Relaxed structures: Cu2ZnSnS4

In Cu2ZnSnS4, every Zn atom was replaced by Mg or Hg. Each began in the structure of Cu2ZnSnS4, and the atoms and the lattice relaxed within its symmetry.

Cu2MgSnS4 (I-4), relaxed in PBE (Quantum ESPRESSO):
{"group": "I-4", "cell": {"a": 5.513, "c": 11.156}, "sites": [["Cu", "2a", 0, 0, 0], ["Cu", "2c", 0, 0.5, 0.25], ["Mg", "2d", 0, 0.5, 0.75], ["S", "8g", 0.2281, 0.2502, 0.1257], ["Sn", "2b", 0, 0, 0.5]]}
